Relaxed structures: RuTeCl

The Cl and Te atoms of RuTeCl were arranged in different patterns on the sites that they share. All patterns used one cell of 12 atoms with 8 of these sites, and the atoms and the lattice relaxed.

RuTeCl (P-1), relaxed in r2SCAN+rVV10 (VASP):
{"group": "P-1", "cell": {"a": 3.795, "b": 6.148, "c": 6.633, "alpha": 114.65, "beta": 90.01, "gamma": 107.96}, "sites": [["Cl", "2i", 0.1193, 0.2386, 0.4557], ["Ru", "2i", 0.2573, 0.5145, 0.2709], ["Te", "2i", 0.3627, 0.7254, 0.9937]]}

RuTeCl (P-1), relaxed in rev-vdW-DF2 (VASP):
{"group": "P-1", "cell": {"a": 3.784, "b": 6.367, "c": 6.497, "alpha": 116.47, "beta": 90.03, "gamma": 107.27}, "sites": [["Cl", "2i", 0.1152, 0.2308, 0.4484], ["Ru", "2i", 0.2557, 0.5107, 0.2768], ["Te", "2i", 0.3635, 0.7272, 0.0085]]}

RuTeCl (P1), relaxed in rev-vdW-DF2 (VASP):
12
Lattice="-3.2174 1.9631 -6.0945 6.2299 -0.1188 0.2328 0.1583 -7.4343 0.0888" pbc="T T T"
Te 0.91 -5.462 -4.794
Te -2.039 -3.716 -4.257
Cl 1.052 -1.732 -4.23
Cl -2.147 0.088 -4.161
Ru 0.058 0.155 -3.068
Ru 2.672 -5.709 -3.047
Ru 0.449 -3.669 -2.885
Ru 2.962 -2.001 -2.696
Cl -0.573 -5.483 -1.669
Cl 1.871 -0.01 -1.571
Te 5.225 -1.937 -1.319
Te 2.354 -3.945 -1.173

RuTeCl (P-1), P-1 order with 62% unlike pairs, relaxed in rev-vdW-DF2 (VASP):
{"group": "P-1", "cell": {"a": 6.753, "b": 6.764, "c": 6.899, "alpha": 91.32, "beta": 116.18, "gamma": 100.8}, "sites": [["Cl", "2i", 0.2619, 0.3211, 0.9669], ["Cl", "2i", 0.3052, 0.0858, 0.5299], ["Ru", "2i", 0.4891, 0.5878, 0.242], ["Ru", "2i", 0.4967, 0.8371, 0.7518], ["Te", "2i", 0.2287, 0.5577, 0.4257], ["Te", "2i", 0.2574, 0.8258, 0.962]]}

RuTeCl (P-1), P-1 order with 54% unlike pairs, relaxed in r2SCAN+rVV10 (VASP):
{"group": "P-1", "cell": {"a": 6.132, "b": 6.832, "c": 7.651, "alpha": 101.92, "beta": 95.77, "gamma": 116.52}, "sites": [["Cl", "2i", 0.045, 0.717, 0.1578], ["Cl", "2i", 0.4398, 0.2559, 0.0422], ["Ru", "2i", 0.28, 0.5078, 0.1481], ["Ru", "2i", 0.2977, 0.519, 0.6643], ["Te", "2i", 0.0169, 0.721, 0.6651], ["Te", "2i", 0.452, 0.2379, 0.5314]]}

RuTeCl (P-1), P-1 order with 54% unlike pairs, relaxed in rev-vdW-DF2 (VASP):
{"group": "P-1", "cell": {"a": 6.146, "b": 6.741, "c": 7.697, "alpha": 72.61, "beta": 84.08, "gamma": 63.16}, "sites": [["Cl", "2i", 0.1843, 0.2541, 0.9584], ["Cl", "2i", 0.3285, 0.7179, 0.8412], ["Ru", "2i", 0.2214, 0.4814, 0.6648], ["Ru", "2i", 0.2277, 0.4919, 0.1478], ["Te", "2i", 0.2154, 0.2334, 0.4694], ["Te", "2i", 0.295, 0.7252, 0.3343]]}
